Relaxed structures: Se

In pure Se, one Se atom in 27 was replaced by P, S or I. All runs used one cell of 27 atoms, in which the atoms and the lattice relaxed.

P substituting for Se in Se (P3121), 1 in 27, relaxed in PBE+D3(BJ) (GPAW):
27
Lattice="0 6.9699 5.1481 -6.0444 3.4152 -5.0489 -6.0444 -3.4152 5.0489" pbc="T T T"
P -4.978 3.431 -3.355
Se -6.438 4.308 -1.769
Se -6.51 2.567 0.021
Se -2.516 2.579 0.047
Se -4.532 6.033 0.068
Se -10.609 2.335 0.175
Se -6.438 9.523 0.207
Se -7.014 0.016 1.694
Se -3.1 0.016 1.694
Se -9.091 3.412 1.741
Se -5.034 3.453 1.738
Se -7.08 6.922 1.737
Se -3.046 7.004 1.746
Se -1.036 3.494 1.75
Se -4.564 8.082 3.312
Se -4.573 0.831 3.416
Se -8.542 0.933 3.385
Se -10.577 4.383 3.419
Se -6.561 4.386 3.413
Se -2.566 4.39 3.436
Se -8.56 7.837 3.44
Se -6.561 2.615 5.123
Se -2.566 2.61 5.1
Se -4.573 6.17 5.121
Se -8.542 6.068 5.151
Se -5.034 3.548 6.798
Se -6.51 4.434 8.515

S substituting for Se in Se (P3121), 1 in 27, relaxed in PBE+D3(BJ) (GPAW):
27
Lattice="0 6.991 5.0954 -6.1017 3.5048 -5.1088 -6.1017 -3.5048 5.1088" pbc="T T T"
S -5.25 3.503 -3.407
Se -6.597 4.353 -1.766
Se -10.665 2.628 0.002
Se -6.608 2.616 -0.021
Se -2.53 2.642 -0.006
Se -8.609 6.117 -0.013
Se -4.559 6.121 -0.013
Se -6.597 9.643 0.047
Se -7.132 -0.002 1.701
Se -3.071 -0.002 1.701
Se -9.147 3.503 1.696
Se -5.095 3.488 1.689
Se -1.001 3.507 1.691
Se -7.103 6.984 1.699
Se -3.045 6.988 1.693
Se -8.647 0.872 3.394
Se -4.578 0.866 3.412
Se -10.661 4.371 3.402
Se -6.609 4.368 3.396
Se -2.508 4.374 3.403
Se -8.632 7.85 3.395
Se -4.564 7.864 3.388
Se -6.609 2.618 5.102
Se -8.647 6.115 5.105
Se -4.578 6.121 5.086
Se -5.095 3.499 6.809
Se -6.608 4.371 8.52

I substituting for Se in Se (P3121), 1 in 27, relaxed in PBE+D3(BJ) (GPAW):
27
Lattice="0 7.0035 5.2461 -6.0766 3.4872 -5.2279 -6.0766 -3.4872 5.2279" pbc="T T T"
I -5.133 3.49 -3.483
Se -6.786 4.513 -1.426
Se -2.494 2.638 -0.012
Se -4.566 6.134 0.016
Se -6.615 2.699 0.084
Se -8.64 6.126 0.063
Se -7.013 0.003 1.745
Se -3.001 0.003 1.745
Se -9.123 3.515 1.757
Se -5.042 3.531 1.799
Se -1.025 3.474 1.757
Se -7.101 7.023 1.75
Se -3.046 6.982 1.75
Se -2.563 4.372 3.445
Se -8.497 0.879 3.499
Se -4.508 0.906 3.466
Se -10.643 4.363 3.491
Se -6.556 4.385 3.52
Se -4.532 7.812 3.54
Se -8.571 7.859 3.52
Se -0.71 5.984 4.934
Se -4.532 -0.802 5.195
Se -6.556 2.625 5.216
Se -8.497 6.131 5.236
Se -4.508 6.104 5.27
Se -5.042 3.479 6.936
Se -6.615 4.311 8.651
